Relaxed structures: BaSn2O3

One point defect at a time was put into BaSn2O3: O vacancy (site 2 of 3); O vacancy (site 3 of 3); Sn vacancy (site 2 of 2). The perfect cell has 24 atoms. Its lattice was held, and the atoms relaxed.

BaSn2O3 (Pca21), relaxed in PBEsol:
{"group": "Pca2_1", "cell": {"a": 9.603, "b": 8.542, "c": 5.751}, "sites": [["Ba", "4a", 0.089, 0.1147, 0.938], ["O", "4a", 0.0016, 0.1879, 0.49], ["O", "4a", 0.1967, 0.8875, 0.5964], ["O", "4a", 0.238, 0.3007, 0.2024], ["Sn", "4a", 0.1235, 0.4043, 0.4695], ["Sn", "4a", 0.1906, 0.73, 0.8793]]}

A neutral O vacancy (site 2 of 3) in BaSn2O3 (Pca21), 24-atom cell, relaxed in PBEsol:
23
Lattice="0 0 -5.7511 0 -8.542 0 -9.6028 0 0" pbc="T T T"
Sn -5.968 -3.49 -5.586
Ba -8.742 -0.997 -5.555
Sn -1.212 -5.126 -5.507
Ba -4.059 -7.51 -5.393
O -0.091 -6.997 -5.312
Sn -2.923 -2.291 -5.154
Sn -7.779 -6.218 -4.921
O -7.035 -2.451 -4.107
O -2.441 -5.926 -4.025
O -2.825 -0.938 -3.523
Sn -8.308 -3.406 -2.772
O -9.485 -1.544 -2.839
O -4.822 -6.965 -2.715
Ba -1.017 -7.559 -2.614
Sn -3.718 -5.078 -2.611
Ba -5.473 -1.047 -2.52
Sn -1.733 -2.333 -2.3
Sn -6.738 -6.256 -2.108
O -7.215 -2.557 -1.225
O -2.524 -5.992 -1.14
O -1.857 -0.987 -0.679
O -6.794 -7.656 -0.453
O -4.759 -1.599 -0.014

A neutral O vacancy (site 2 of 3) in BaSn2O3 (Pca21), 24-atom cell, relaxed in r2SCAN:
23
Lattice="0 0 -5.7975 0 -8.7413 0 -9.6564 0 0" pbc="T T T"
O -4.8 -1.63 -5.741
Sn -6.011 -3.492 -5.592
Ba -8.809 -1.018 -5.593
Sn -1.223 -5.305 -5.539
Ba -4.072 -7.702 -5.437
O -0.079 -7.16 -5.395
Sn -2.931 -2.294 -5.206
Sn -7.8 -6.418 -5.055
O -2.443 -6.093 -4.052
O -7.1 -2.495 -4.114
O -2.8 -0.942 -3.583
Sn -8.357 -3.432 -2.755
O -9.542 -1.572 -2.79
O -4.83 -7.135 -2.719
Ba -0.987 -7.733 -2.617
Sn -3.715 -5.268 -2.623
Ba -5.506 -1.06 -2.52
Sn -1.763 -2.323 -2.323
Sn -6.779 -6.469 -2.201
O -7.248 -2.605 -1.212
O -2.522 -6.15 -1.143
O -1.94 -0.97 -0.713
O -6.861 -7.872 -0.54

A neutral O vacancy (site 3 of 3) in BaSn2O3 (Pca21), 24-atom cell, relaxed in PBEsol:
23
Lattice="0 0 -5.7511 0 -8.542 0 -9.6028 0 0" pbc="T T T"
O -0.037 -6.965 -5.7
Sn -1.186 -5.081 -5.564
O -4.913 -1.517 -5.503
Ba -3.962 -7.524 -5.37
Sn -6.093 -3.444 -5.391
Ba -8.837 -0.985 -5.432
Sn -7.77 -6.264 -5.154
Sn -3.045 -2.318 -5.043
O -2.287 -5.976 -4.031
O -7.648 -7.622 -3.548
O -2.88 -0.997 -3.403
O -4.757 -6.94 -2.804
Sn -8.328 -3.463 -2.753
O -9.53 -1.558 -2.846
Sn -3.599 -5.072 -2.676
Ba -0.854 -7.551 -2.539
Ba -5.61 -0.971 -2.434
Sn -6.632 -6.222 -2.293
Sn -1.749 -2.343 -2.197
O -2.5 -5.976 -1.157
O -7.295 -2.544 -1.133
O -6.737 -7.587 -0.689
O -1.898 -1.015 -0.553

A neutral O vacancy (site 3 of 3) in BaSn2O3 (Pca21), 24-atom cell, relaxed in r2SCAN:
23
Lattice="0 0 -5.7975 0 -8.7413 0 -9.6564 0 0" pbc="T T T"
O -0.043 -7.127 -5.69
Sn -1.205 -5.268 -5.583
O -4.939 -1.544 -5.496
Ba -8.884 -0.997 -5.486
Ba -3.997 -7.709 -5.424
Sn -6.13 -3.45 -5.427
Sn -7.799 -6.46 -5.223
Sn -3.048 -2.317 -5.101
O -2.326 -6.144 -4.06
O -7.629 -7.83 -3.631
O -2.842 -0.992 -3.474
O -4.782 -7.109 -2.772
O -9.58 -1.58 -2.809
Sn -3.613 -5.26 -2.677
Sn -8.373 -3.465 -2.744
Ba -0.851 -7.734 -2.566
Ba -5.628 -0.991 -2.473
Sn -6.689 -6.432 -2.337
Sn -1.775 -2.342 -2.231
O -2.495 -6.135 -1.163
O -7.314 -2.572 -1.141
O -6.842 -7.797 -0.741
O -1.967 -1.011 -0.596

A neutral Sn vacancy (site 2 of 2) in BaSn2O3 (Pca21), 24-atom cell, relaxed in PBEsol:
23
Lattice="0 0 -5.7511 0 -8.542 0 -9.6028 0 0" pbc="T T T"
O -4.882 -1.814 -5.705
Sn -1.151 -5.225 -5.586
Sn -6.143 -3.487 -5.533
Ba -3.89 -7.569 -5.337
Ba -8.247 -0.313 -5.268
Sn -2.968 -2.411 -5.236
O -2.298 -5.92 -3.979
O -7.003 -2.549 -3.92
O -2.89 -1.083 -3.621
O -7.849 -7.741 -2.976
O -4.957 -6.693 -3.006
O -9.583 -1.751 -2.958
Sn -3.658 -5.042 -2.696
Sn -8.317 -3.347 -2.592
Ba -0.869 -7.63 -2.488
Sn -1.827 -2.41 -2.375
Ba -5.519 -0.954 -2.42
Sn -6.77 -6.357 -2.065
O -2.651 -5.927 -1.143
O -7.366 -2.416 -1.067
O -2.151 -1.059 -0.838
O -6.244 -7.577 -0.575
O -0.228 -6.994 -0.065
